Relaxed structures: Mn6Fe3Co2Ni

The Co and Ni atoms of Mn6Fe3Co2Ni were arranged in different patterns on the sites that they share. All patterns used one cell of 24 atoms with 6 of these sites, and the atoms and the lattice relaxed.

Mn6Fe3Co2Ni (Cm), Cm order with 67% unlike pairs, relaxed in r2SCAN:
{"group": "Cm", "cell": {"a": 8.903, "b": 7.3, "c": 4.268, "beta": 118.64}, "sites": [["Co", "4b", 0.2922, 0.3343, 0.9586], ["Fe", "2a", 0.0405, 0, 0.0394], ["Fe", "4b", 0.045, 0.3326, 0.0448], ["Mn", "2a", 0.0446, 0.5, 0.5431], ["Mn", "2a", 0.2876, 0.5, 0.4577], ["Mn", "4b", 0.0415, 0.1671, 0.5387], ["Mn", "4b", 0.289, 0.1675, 0.4577], ["Ni", "2a", 0.292, 0, 0.9602]]}

Mn6Fe3Co2Ni (Cm), Cm order with 67% unlike pairs, relaxed in PBEsol:
{"group": "Cm", "cell": {"a": 8.874, "b": 7.299, "c": 4.252, "beta": 118.63}, "sites": [["Co", "4b", 0.2082, 0.1658, 0.7069], ["Fe", "2a", 0.459, 0.5, 0.2931], ["Fe", "4b", 0.4549, 0.1674, 0.2889], ["Mn", "2a", 0.2108, 0, 0.2135], ["Mn", "2a", 0.4565, 0, 0.7891], ["Mn", "4b", 0.21, 0.3325, 0.2111], ["Mn", "4b", 0.4595, 0.3327, 0.791], ["Ni", "2a", 0.2084, 0.5, 0.7086]]}

Mn6Fe3Co2Ni (Cc), relaxed in PBEsol:
{"group": "Cc", "cell": {"a": 8.876, "b": 7.301, "c": 8.502, "beta": 118.65}, "sites": [["Co", "4a", 0.126, 0.1679, 0.4784], ["Co", "4a", 0.1261, 0.4982, 0.4783], ["Fe", "4a", 0.3751, 0.3335, 0.5201], ["Fe", "4a", 0.3793, 0.0002, 0.5229], ["Fe", "4a", 0.3802, 0.3339, 0.0238], ["Mn", "4a", 0.1224, 0.3329, 0.2287], ["Mn", "4a", 0.1246, 0.0017, 0.2288], ["Mn", "4a", 0.1258, 0.3345, 0.7292], ["Mn", "4a", 0.3748, 0.4997, 0.7691], ["Mn", "4a", 0.3763, 0.1666, 0.7705], ["Mn", "4a", 0.3768, 0.166, 0.27], ["Ni", "4a", 0.1261, 0.1664, 0.9789]]}

Mn6Fe3Co2Ni (Cm), Cm order with 33% unlike pairs, relaxed in r2SCAN:
{"group": "Cm", "cell": {"a": 8.904, "b": 7.302, "c": 8.534, "beta": 118.65}, "sites": [["Co", "2a", 0.1265, 0.5, 0.4785], ["Co", "2a", 0.1266, 0.5, 0.9797], ["Co", "4b", 0.1265, 0.1663, 0.9797], ["Fe", "2a", 0.3767, 0, 0.0202], ["Fe", "2a", 0.3823, 0, 0.5246], ["Fe", "4b", 0.3771, 0.3336, 0.0209], ["Fe", "4b", 0.3773, 0.3336, 0.5213], ["Mn", "2a", 0.1221, 0, 0.7291], ["Mn", "2a", 0.1246, 0, 0.2275], ["Mn", "2a", 0.3739, 0.5, 0.2683], ["Mn", "2a", 0.378, 0.5, 0.7705], ["Mn", "4b", 0.1221, 0.3344, 0.2278], ["Mn", "4b", 0.1234, 0.3328, 0.7297], ["Mn", "4b", 0.3755, 0.1664, 0.2694], ["Mn", "4b", 0.3797, 0.1665, 0.7713], ["Ni", "4b", 0.1265, 0.1678, 0.4794]]}

Mn6Fe3Co2Ni (Cm), Cm order with 33% unlike pairs, relaxed in PBEsol:
{"group": "Cm", "cell": {"a": 8.875, "b": 7.301, "c": 8.501, "beta": 118.64}, "sites": [["Co", "2a", 0.1259, 0.5, 0.4777], ["Co", "2a", 0.1263, 0.5, 0.9789], ["Co", "4b", 0.1262, 0.1662, 0.9788], ["Fe", "2a", 0.3771, 0, 0.021], ["Fe", "2a", 0.3821, 0, 0.5248], ["Fe", "4b", 0.3774, 0.3337, 0.5221], ["Fe", "4b", 0.3776, 0.3335, 0.0217], ["Mn", "2a", 0.1233, 0, 0.7291], ["Mn", "2a", 0.1254, 0, 0.2276], ["Mn", "2a", 0.3731, 0.5, 0.2684], ["Mn", "2a", 0.3768, 0.5, 0.7704], ["Mn", "4b", 0.1236, 0.3344, 0.2281], ["Mn", "4b", 0.1247, 0.333, 0.7299], ["Mn", "4b", 0.3745, 0.1662, 0.2692], ["Mn", "4b", 0.3786, 0.1665, 0.7713], ["Ni", "4b", 0.126, 0.1678, 0.4787]]}
